Crystal record: NaY2FeO6 (R-3)

NaY2FeO6 was built from NaLa2FeO6 (R-3; itself made from LiLa2FeO6 by substitution) by replacing La by Y.

Structure relaxed by r2SCAN in the program VASP. Also run on that structure: the hybrid PBE0 (Quantum ESPRESSO). Relaxed separately: PBEsol (VASP) and the machine-learned potential SevenNet-l3i5.

Computing times, on virtual CPUs of a shared AMD EPYC server
Method | k-points | One run
r2SCAN (VASP) | 6×6×6 | not given
r2SCAN (GPAW) | 6×6×6 | not given
PBEsol (VASP) | 6×6×6 | not given
TPSS (Quantum ESPRESSO) | 6×6×6 | 8.6 min on 16 CPUs
PBE0 (Quantum ESPRESSO) | 3×3×3 | 21 min on 16 CPUs
SevenNet-l3i5 | n/a | under 1 s on 1 CPU
One run is the wall time to compute the 10-atom cell from scratch, at fixed geometry with those k-points, plus any analysis of its bands, orbitals and charges, which differs between methods.

The spins were started parallel, and another order may lie lower.

Property | Method and value
Band gap (eV) | r2SCAN gives 1.33, PBE0 gives 3.54, PBEsol gives 0.76
Formation energy (eV/atom) | r2SCAN gives −2.658, PBEsol gives −2.468
Spin moment per atom (μB) | r2SCAN gives 0.30, PBE0 gives 0.30, PBEsol gives 0.30
Volume per atom (Å³) | r2SCAN gives 11.63, PBEsol gives 11.62, SevenNet-l3i5 gives 12.48
Bulk modulus (GPa) | SevenNet-l3i5 gives 70
Harmonic-mean electron mass (m_e) | r2SCAN gives 1.911
Highest TO phonon at Γ (cm⁻¹) | PBEsol gives 682, SevenNet-l3i5 gives 598

In r2SCAN the valence edge is mainly O p; the conduction edge is mainly Fe d. Local-orbital LDA in the program CP2K disagrees on the harmonic-mean electron mass, giving 1.362 m_e.

At 0 K, PBEsol finds no imaginary vibration at the zone centre, though SevenNet-l3i5 finds a vibration that is very soft or unstable.

The crystal is trigonal, R-3 (No. 148, hexagonal axes), with a = 5.601 Å, c = 12.846 Å. Its sites are O 18f (0.0369, 0.2848, 0.0837); Na 3b (0, 0, 1/2); Fe 3a (0, 0, 0); Y 6c (0, 0, 0.2330). Na has 6 O at 2.22 Å; Y has 6 O at 2.23 to 2.44 Å; Fe has 6 O at 1.85 Å.